Relaxed structures: InBi

Shear strain was applied to InBi between [100] and [001]. The strain is the decrease of the right angle between them, in hundredths of a radian. Only the atoms relaxed in the strained cells.

InBi (P4/nmm), relaxed in optB88-vdW (CP2K):
{"group": "P4/nmm", "origin": 2, "cell": {"a": 5.038, "c": 5.11}, "sites": [["Bi", "2c", 0.25, 0.25, 0.6148], ["In", "2a", 0.25, 0.75, 0]]}

InBi (P4/nmm), +0.75% shear strain between [100] and [001], relaxed in PBEsol (our DFT code):
{"group": "P2_1/m", "cell": {"a": 4.871, "b": 4.896, "c": 4.896, "beta": 90.43}, "sites": [["Bi", "2e", 0.4003, 0.75, 0.2502], ["In", "2e", 0, 0.25, 0.2513]]}

InBi (P4/nmm), +0.75% shear strain between [100] and [001], relaxed in r2SCAN (VASP) (doubtful: it relaxed to a cell whose proportions differ from the given one's by over 8%):
{"group": "P2_1/m", "cell": {"a": 4.848, "b": 4.848, "c": 5.391, "beta": 90.43}, "sites": [["Bi", "2e", 0.2488, 0.75, 0.6462], ["In", "2e", 0.249, 0.25, 0]]}

InBi (P4/nmm), +0.75% shear strain between [100] and [001], relaxed in HSE06 (our DFT code):
{"group": "P2_1/m", "cell": {"a": 4.906, "b": 4.906, "c": 5.077, "beta": 90.43}, "sites": [["Bi", "2e", 0.2491, 0.75, 0.6264], ["In", "2e", 0.249, 0.25, 0]]}

InBi (P4/nmm), +0.75% shear strain between [100] and [001], relaxed in HSEsol (our DFT code):
{"group": "P2_1/m", "cell": {"a": 4.857, "b": 4.857, "c": 4.977, "beta": 90.43}, "sites": [["Bi", "2e", 0.2495, 0.75, 0.6223], ["In", "2e", 0.2487, 0.25, 0]]}

InBi (P4/nmm), +1.5% shear strain between [100] and [001], relaxed in PBEsol (our DFT code):
{"group": "P2_1/m", "cell": {"a": 4.871, "b": 4.896, "c": 4.896, "beta": 90.86}, "sites": [["Bi", "2e", 0.4004, 0.75, 0.2504], ["In", "2e", 0, 0.25, 0.2527]]}

InBi (P4/nmm), +1.5% shear strain between [100] and [001], relaxed in r2SCAN (VASP) (doubtful: it relaxed to a cell whose proportions differ from the given one's by over 8%):
{"group": "P2_1/m", "cell": {"a": 4.848, "b": 4.848, "c": 5.391, "beta": 90.86}, "sites": [["Bi", "2e", 0.2475, 0.75, 0.6463], ["In", "2e", 0.248, 0.25, 0]]}

InBi (P4/nmm), +1.5% shear strain between [100] and [001], relaxed in HSE06 (our DFT code):
{"group": "P2_1/m", "cell": {"a": 4.906, "b": 4.906, "c": 5.077, "beta": 90.86}, "sites": [["Bi", "2e", 0.2482, 0.75, 0.6264], ["In", "2e", 0.248, 0.25, 0]]}

InBi (P4/nmm), +1.5% shear strain between [100] and [001], relaxed in HSEsol (our DFT code):
{"group": "P2_1/m", "cell": {"a": 4.857, "b": 4.857, "c": 4.977, "beta": 90.86}, "sites": [["Bi", "2e", 0.2491, 0.75, 0.6224], ["In", "2e", 0.2474, 0.25, 0]]}

InBi (P4/nmm), +2.25% shear strain between [100] and [001], relaxed in PBEsol (our DFT code):
{"group": "P2_1/m", "cell": {"a": 4.871, "b": 4.896, "c": 4.896, "beta": 91.29}, "sites": [["Bi", "2e", 0.4005, 0.75, 0.2505], ["In", "2e", 0, 0.25, 0.254]]}

InBi (P4/nmm), +2.25% shear strain between [100] and [001], relaxed in r2SCAN (VASP) (doubtful: it relaxed to a cell whose proportions differ from the given one's by over 8%):
{"group": "P2_1/m", "cell": {"a": 4.848, "b": 4.848, "c": 5.391, "beta": 91.3}, "sites": [["Bi", "2e", 0.2463, 0.75, 0.6464], ["In", "2e", 0.247, 0.25, 0]]}

InBi (P4/nmm), +2.25% shear strain between [100] and [001], relaxed in HSE06 (our DFT code):
{"group": "P2_1/m", "cell": {"a": 4.907, "b": 4.906, "c": 5.077, "beta": 91.29}, "sites": [["Bi", "2e", 0.2473, 0.75, 0.6265], ["In", "2e", 0.247, 0.25, 0.0001]]}

InBi (P4/nmm), +2.25% shear strain between [100] and [001], relaxed in HSEsol (our DFT code):
{"group": "P2_1/m", "cell": {"a": 4.857, "b": 4.857, "c": 4.977, "beta": 91.29}, "sites": [["Bi", "2e", 0.2483, 0.75, 0.6226], ["In", "2e", 0.2463, 0.25, 0]]}

InBi (P4/nmm), +2.25% shear strain between [100] and [001], relaxed in optB88-vdW (CP2K):
{"group": "P2_1/m", "cell": {"a": 5.039, "b": 5.038, "c": 5.109, "beta": 91.29}, "sites": [["Bi", "2e", 0.248, 0.75, 0.6148], ["In", "2e", 0.2465, 0.25, 0]]}
